Relaxed structures: LiInO2

Biaxial strain was applied to LiInO2 in the (001) plane. Positive strain is tensile. The atoms and the rest of the lattice relaxed, so that the only stress is the imposed one.

LiInO2 (I41/amd), relaxed in PBEsol (VASP):
{"group": "I4_1/amd", "origin": 2, "cell": {"a": 4.339, "c": 9.269}, "sites": [["In", "4b", 0, 0.25, 0.375], ["Li", "4a", 0, 0.25, 0.875], ["O", "8e", 0, 0.25, 0.1399]]}

LiInO2 (I41/amd), relaxed in PBE+D3 (SIESTA):
{"group": "I4_1/amd", "origin": 2, "cell": {"a": 4.399, "c": 9.231}, "sites": [["In", "4b", 0, 0.25, 0.375], ["Li", "4a", 0, 0.25, 0.875], ["O", "8e", 0, 0.25, 0.1374]]}

LiInO2 (I41/amd), -1% biaxial strain in the (001) plane, relaxed in PBEsol (VASP):
{"group": "I4_1/amd", "origin": 2, "cell": {"a": 4.296, "c": 9.431}, "sites": [["In", "4b", 0, 0.25, 0.375], ["Li", "4a", 0, 0.25, 0.875], ["O", "8e", 0, 0.25, 0.1425]]}

LiInO2 (I41/amd), -1% biaxial strain in the (001) plane, relaxed in PBE+D3 (SIESTA):
{"group": "I4_1/amd", "origin": 2, "cell": {"a": 4.355, "c": 9.388}, "sites": [["In", "4b", 0, 0.25, 0.375], ["Li", "4a", 0, 0.25, 0.875], ["O", "8e", 0, 0.25, 0.1399]]}

LiInO2 (I41/amd), +1% biaxial strain in the (001) plane, relaxed in PBEsol (VASP):
{"group": "I4_1/amd", "origin": 2, "cell": {"a": 4.383, "c": 9.131}, "sites": [["In", "4b", 0, 0.25, 0.375], ["Li", "4a", 0, 0.25, 0.875], ["O", "8e", 0, 0.25, 0.1379]]}

LiInO2 (I41/amd), +1% biaxial strain in the (001) plane, relaxed in PBE+D3 (SIESTA):
{"group": "I4_1/amd", "origin": 2, "cell": {"a": 4.443, "c": 9.104}, "sites": [["In", "4b", 0, 0.25, 0.375], ["Li", "4a", 0, 0.25, 0.875], ["O", "8e", 0, 0.25, 0.1355]]}

LiInO2 (I41/amd), +2% biaxial strain in the (001) plane, relaxed in PBEsol (VASP):
{"group": "I4_1/amd", "origin": 2, "cell": {"a": 4.426, "c": 9.011}, "sites": [["In", "4b", 0, 0.25, 0.375], ["Li", "4a", 0, 0.25, 0.875], ["O", "8e", 0, 0.25, 0.1362]]}

LiInO2 (I41/amd), +2% biaxial strain in the (001) plane, relaxed in PBE+D3 (SIESTA):
{"group": "I4_1/amd", "origin": 2, "cell": {"a": 4.487, "c": 8.99}, "sites": [["In", "4b", 0, 0.25, 0.375], ["Li", "4a", 0, 0.25, 0.875], ["O", "8e", 0, 0.25, 0.1339]]}

LiInO2 (I41/amd), +2% biaxial strain in the (001) plane, other dimensions held, relaxed in PBEsol (VASP):
{"group": "I4_1/amd", "origin": 2, "cell": {"a": 4.426, "c": 9.269}, "sites": [["In", "4b", 0, 0.25, 0.375], ["Li", "4a", 0, 0.25, 0.875], ["O", "8e", 0, 0.25, 0.1413]]}

LiInO2 (I41/amd), +2% biaxial strain in the (001) plane, other dimensions held, relaxed in PBE+D3 (SIESTA):
{"group": "I4_1/amd", "origin": 2, "cell": {"a": 4.487, "c": 9.235}, "sites": [["In", "4b", 0, 0.25, 0.375], ["Li", "4a", 0, 0.25, 0.875], ["O", "8e", 0, 0.25, 0.1386]]}
